Relaxed structures: Mn3Pd5

In Mn3Pd5, every Pd atom was replaced by Cu or Ag. Each began in the structure of Mn3Pd5, and the atoms and the lattice relaxed within its symmetry.

Mn3Cu5 (P2/m), spin-polarized, relaxed in r2SCAN:
{"group": "P2/m", "cell": {"a": 5.253, "b": 3.666, "c": 5.27, "beta": 91.54}, "sites": [["Cu", "1c", 0, 0, 0.5], ["Cu", "1d", 0.5, 0, 0], ["Cu", "1g", 0.5, 0, 0.5], ["Cu", "2n", 0.2533, 0.5, 0.2521], ["Mn", "1a", 0, 0, 0], ["Mn", "2n", 0.2528, 0.5, 0.7486]]}

Mn3Ag5 (P2/m), spin-polarized, relaxed in r2SCAN:
{"group": "P2/m", "cell": {"a": 5.784, "b": 4.002, "c": 5.805, "beta": 91.64}, "sites": [["Ag", "1c", 0, 0, 0.5], ["Ag", "1d", 0.5, 0, 0], ["Ag", "1g", 0.5, 0, 0.5], ["Ag", "2n", 0.2437, 0.5, 0.2445], ["Mn", "1a", 0, 0, 0], ["Mn", "2n", 0.2486, 0.5, 0.7506]]}

Mn3Cu5 (P2/m), held on the lattice of Mn3Pd5, spin-polarized, relaxed in PBEsol:
{"group": "P2/m", "cell": {"a": 5.399, "b": 3.883, "c": 5.4, "beta": 92.49}, "sites": [["Cu", "1c", 0, 0, 0.5], ["Cu", "1d", 0.5, 0, 0], ["Cu", "1g", 0.5, 0, 0.5], ["Cu", "2n", 0.2531, 0.5, 0.2542], ["Mn", "1a", 0, 0, 0], ["Mn", "2n", 0.2453, 0.5, 0.753]]}
